Relaxed structures: CdBe4SSe4

In CdBe4SSe4, every Cd atom was replaced by Mg, Sn, Hg or Pb. Each began in the structure of CdBe4SSe4, and the atoms and the lattice relaxed within its symmetry.

CdBe4SSe4 (Imm2), relaxed in r2SCAN+SOC:
{"group": "Imm2", "cell": {"a": 3.694, "b": 3.719, "c": 27.086}, "sites": [["Be", "2b", 0, 0.5, 0.1095], ["Be", "2b", 0, 0.5, 0.298], ["Be", "2b", 0, 0.5, 0.7039], ["Be", "2b", 0, 0.5, 0.8923], ["Cd", "2b", 0, 0.5, 0.4959], ["S", "2a", 0, 0, 0.4334], ["Se", "2a", 0, 0, 0.0637], ["Se", "2a", 0, 0, 0.2511], ["Se", "2a", 0, 0, 0.6569], ["Se", "2a", 0, 0, 0.8451]]}

HgBe4SSe4 (Imm2), relaxed in r2SCAN+SOC:
{"group": "Imm2", "cell": {"a": 3.691, "b": 3.718, "c": 27.169}, "sites": [["Be", "2b", 0, 0.5, 0.1098], ["Be", "2b", 0, 0.5, 0.298], ["Be", "2b", 0, 0.5, 0.7041], ["Be", "2b", 0, 0.5, 0.8921], ["Hg", "2b", 0, 0.5, 0.4959], ["S", "2a", 0, 0, 0.4324], ["Se", "2a", 0, 0, 0.0646], ["Se", "2a", 0, 0, 0.2511], ["Se", "2a", 0, 0, 0.6572], ["Se", "2a", 0, 0, 0.8449]]}

PbBe4SSe4 (Imm2), held on the lattice of CdBe4SSe4, relaxed in PBEsol:
{"group": "Imm2", "cell": {"a": 3.669, "b": 3.695, "c": 26.872}, "sites": [["Be", "2b", 0, 0.5, 0.1186], ["Be", "2b", 0, 0.5, 0.2951], ["Be", "2b", 0, 0.5, 0.7069], ["Be", "2b", 0, 0.5, 0.8835], ["Pb", "2b", 0, 0.5, 0.4957], ["S", "2a", 0, 0, 0.4208], ["Se", "2a", 0, 0, 0.0759], ["Se", "2a", 0, 0, 0.2511], ["Se", "2a", 0, 0, 0.6629], ["Se", "2a", 0, 0, 0.8393]]}
